Relaxed structures: TaMoN

In TaMoN, every Ta atom was replaced by Ru or Sb. Each began in the structure of TaMoN, and the atoms and the lattice relaxed within its symmetry.

RuMoN (P4/nmm), unstable to distortion according to a learned potential, relaxed in PBEsol (VASP):
{"group": "P4/nmm", "origin": 2, "cell": {"a": 2.977, "c": 7.889}, "sites": [["Mo", "2c", 0.25, 0.25, 0.1148], ["N", "2c", 0.25, 0.25, 0.3619], ["Ru", "2c", 0.25, 0.25, 0.6479]]}

SbMoN (P4/nmm), unstable to distortion according to a learned potential, relaxed in PBE (SIESTA):
{"group": "P4/nmm", "origin": 2, "cell": {"a": 3.487, "c": 8.839}, "sites": [["Mo", "2c", 0.25, 0.25, 0.0592], ["N", "2c", 0.25, 0.25, 0.2826], ["Sb", "2c", 0.25, 0.25, 0.7084]]}

RuMoN (P4/nmm), held on the lattice of TaMoN, relaxed in PBEsol (VASP):
{"group": "P4/nmm", "origin": 2, "cell": {"a": 3.068, "c": 7.753}, "sites": [["Mo", "2c", 0.25, 0.25, 0.1136], ["N", "2c", 0.25, 0.25, 0.364], ["Ru", "2c", 0.25, 0.25, 0.6478]]}
